Relaxed structures: Ga3Al3PAs5

In Ga3Al3PAs5, one As atom in 20 (site 5 of 5) was replaced by Si, Ge or Te. All runs used one cell of 48 atoms, in which the atoms and the lattice relaxed.

Si substituting for As (site 5 of 5) in Ga3Al3PAs5 (P3m1), 1 in 20, spin-polarized, relaxed in LDA (VASP):
{"group": "P3m1", "cell": {"a": 7.908, "c": 19.377}, "sites": [["Al", "1b", "1/3", "2/3", 0.0426], ["Al", "1b", "1/3", "2/3", 0.5383], ["Al", "1c", "2/3", "1/3", 0.3783], ["Al", "3d", 0.1667, 0.3333, 0.3787], ["Al", "3d", 0.3331, 0.1666, 0.0418], ["Al", "3d", 0.334, 0.167, 0.5379], ["As", "1a", 0, 0, 0.3359], ["As", "1b", "1/3", "2/3", 0.1686], ["As", "1b", "1/3", "2/3", 0.6645], ["As", "1c", "2/3", "1/3", 0.999], ["As", "3d", 0.0001, 0.5001, 0.336], ["As", "3d", 0.0025, 0.5013, 0.8322], ["As", "3d", 0.1672, 0.3344, 0.9994], ["As", "3d", 0.3322, 0.1661, 0.6638], ["As", "3d", 0.3335, 0.1668, 0.1681], ["Ga", "1a", 0, 0, 0.2105], ["Ga", "1a", 0, 0, 0.7094], ["Ga", "1c", "2/3", "1/3", 0.873], ["Ga", "3d", 0.1623, 0.3246, 0.8737], ["Ga", "3d", 0.5001, 0.0001, 0.2107], ["Ga", "3d", 0.5006, 0.0012, 0.7068], ["P", "1c", "2/3", "1/3", 0.4999], ["P", "3d", 0.1667, 0.3334, 0.5006], ["Si", "1a", 0, 0, 0.8308]]}

Ge substituting for As (site 5 of 5) in Ga3Al3PAs5 (P3m1), 1 in 20, spin-polarized, relaxed in LDA (VASP):
{"group": "P3m1", "cell": {"a": 7.904, "c": 19.432}, "sites": [["Al", "1b", "1/3", "2/3", 0.0438], ["Al", "1b", "1/3", "2/3", 0.538], ["Al", "1c", "2/3", "1/3", 0.3781], ["Al", "3d", 0.1667, 0.3333, 0.3787], ["Al", "3d", 0.3335, 0.1667, 0.0424], ["Al", "3d", 0.3345, 0.1672, 0.5375], ["As", "1a", 0, 0, 0.3358], ["As", "1b", "1/3", "2/3", 0.169], ["As", "1b", "1/3", "2/3", 0.6641], ["As", "1c", "2/3", "1/3", 0.9991], ["As", "3d", 0.0002, 0.5001, 0.3359], ["As", "3d", 0.0016, 0.5008, 0.8317], ["As", "3d", 0.1674, 0.3348, 0], ["As", "3d", 0.3333, 0.1666, 0.663], ["As", "3d", 0.3336, 0.1668, 0.1682], ["Ga", "1a", 0, 0, 0.2108], ["Ga", "1a", 0, 0, 0.7075], ["Ga", "1c", "2/3", "1/3", 0.8737], ["Ga", "3d", 0.1644, 0.3288, 0.8751], ["Ga", "3d", 0.5001, 0.0002, 0.2111], ["Ga", "3d", 0.5004, 0.0009, 0.7064], ["Ge", "1a", 0, 0, 0.8298], ["P", "1c", "2/3", "1/3", 0.4992], ["P", "3d", 0.1667, 0.3333, 0.5003]]}

Te substituting for As (site 5 of 5) in Ga3Al3PAs5 (P3m1), 1 in 20, relaxed in LDA (VASP):
{"group": "P3m1", "cell": {"a": 7.968, "c": 19.376}, "sites": [["Al", "1b", "1/3", "2/3", 0.0454], ["Al", "1b", "1/3", "2/3", 0.5362], ["Al", "1c", "2/3", "1/3", 0.3778], ["Al", "3d", 0.1665, 0.3329, 0.3785], ["Al", "3d", 0.335, 0.1675, 0.5358], ["Al", "3d", 0.335, 0.1675, 0.0434], ["As", "1a", 0, 0, 0.3365], ["As", "1b", "1/3", "2/3", 0.1705], ["As", "1b", "1/3", "2/3", 0.663], ["As", "1c", "2/3", "1/3", 0.0002], ["As", "3d", 0.0001, 0.5001, 0.3367], ["As", "3d", 0.1672, 0.3343, 0.0024], ["As", "3d", 0.3336, 0.1668, 0.1692], ["As", "3d", 0.3391, 0.1696, 0.6626], ["As", "3d", 0.5014, 0.0029, 0.8308], ["Ga", "1a", 0, 0, 0.211], ["Ga", "1a", 0, 0, 0.6923], ["Ga", "1c", "2/3", "1/3", 0.8749], ["Ga", "3d", 0.0026, 0.5013, 0.7046], ["Ga", "3d", 0.1793, 0.3586, 0.878], ["Ga", "3d", 0.5002, 0.0004, 0.2114], ["P", "1c", "2/3", "1/3", 0.4994], ["P", "3d", 0.1665, 0.333, 0.5006], ["Te", "1a", 0, 0, 0.8303]]}
